Relaxed structures: YSc4N5

One point defect at a time was put into YSc4N5: N vacancy (site 3 of 3); Sc vacancy (site 2 of 2); N interstitial. The perfect cell has 30 atoms. Its lattice was held, and the atoms relaxed.

A neutral N vacancy (site 3 of 3) in YSc4N5 (R-3m), 30-atom cell, relaxed in PBEsol (VASP):
{"group": "C2/m", "cell": {"a": 5.575, "b": 9.656, "c": 13.272, "beta": 98.05}, "sites": [["N", "4h", 0, 0.1666, 0.5], ["N", "4i", 0.1029, 0, 0.3073], ["N", "4i", 0.2042, 0.5, 0.1112], ["N", "8j", 0.1022, 0.3336, 0.3073], ["N", "8j", 0.2035, 0.1669, 0.1113], ["Sc", "4i", 0.0976, 0.5, 0.7926], ["Sc", "4i", 0.1836, 0, 0.6019], ["Sc", "8j", 0.0986, 0.1667, 0.796], ["Sc", "8j", 0.2092, 0.3248, 0.6019], ["Y", "2a", 0, 0, 0], ["Y", "4g", 0, 0.3336, 0]]}

A neutral Sc vacancy (site 2 of 2) in YSc4N5 (R-3m), 30-atom cell, spin-polarized, relaxed in PBEsol (VASP):
29
Lattice="-4.8282 -2.7876 0 -4.8282 2.7876 0 1.6094 -0.9292 -13.1409" pbc="T T T"
Y -3.219 -3.709 -13.123
Y -4.835 -0.933 -13.123
Y -1.602 -0.933 -13.133
N -6.437 0 -11.727
N -3.219 0 -11.678
N 0 0 -11.727
Sc -3.218 -1.816 -10.354
Sc -4.792 0.908 -10.354
Sc -1.646 0.907 -10.354
N -4.952 -1.001 -9.207
N -1.485 -1.001 -9.208
N -8.047 -0.786 -9.207
Sc -6.437 0 -7.851
Sc 0 0 -7.851
N -3.219 -2.001 -6.491
N -6.315 -1.787 -6.491
N -4.952 1.001 -6.489
Sc -4.789 -0.906 -5.351
Sc -1.649 -0.907 -5.352
Sc -3.22 1.813 -5.351
N -4.828 -2.787 -3.972
N -6.438 0 -3.972
N -3.219 0 -4.021
Sc -3.219 -1.875 -2.748
Sc -6.423 -1.85 -2.748
Sc -4.843 0.938 -2.743
N -4.827 -0.928 -1.449
N -1.61 -0.929 -1.449
N -3.22 1.857 -1.449

A neutral N interstitial in YSc4N5 (R-3m), 30-atom cell, relaxed in PBEsol (VASP):
31
Lattice="-4.8282 -2.7876 0 -4.8282 2.7876 0 1.6094 -0.9292 -13.1409" pbc="T T T"
N -0.47 -0.272 -11.982
N -6.388 -0.064 -11.674
N -3.248 0.076 -11.673
N -4.343 -2.508 -11.377
Sc -6.392 -1.778 -10.381
Sc -4.736 0.931 -10.382
Sc -2.966 -1.712 -10.303
N -7.931 -0.894 -9.06
N -4.74 -0.846 -9.06
N -1.464 -0.845 -9.09
Sc -4.748 -2.741 -7.844
Sc -6.364 0.021 -7.813
Sc -3.165 0.053 -7.814
N -3.179 -1.836 -6.554
N -6.403 -1.839 -6.546
N -4.794 0.95 -6.548
Sc -4.828 -0.932 -5.29
Sc -1.61 -0.927 -5.304
Sc -3.221 1.857 -5.296
N -6.479 -0.023 -4.022
N -3.264 -0.025 -4.022
N -0.038 -0.025 -4.025
Sc -3.277 -1.915 -2.776
Sc -4.908 0.905 -2.776
Sc -1.684 0.886 -2.762
N -4.98 -1.017 -1.515
N -1.704 -1.004 -1.49
N -3.331 1.814 -1.49
Y -3.428 -0.121 -0.174
Y -6.534 -0.047 -0.027
Y -4.916 2.726 -0.029
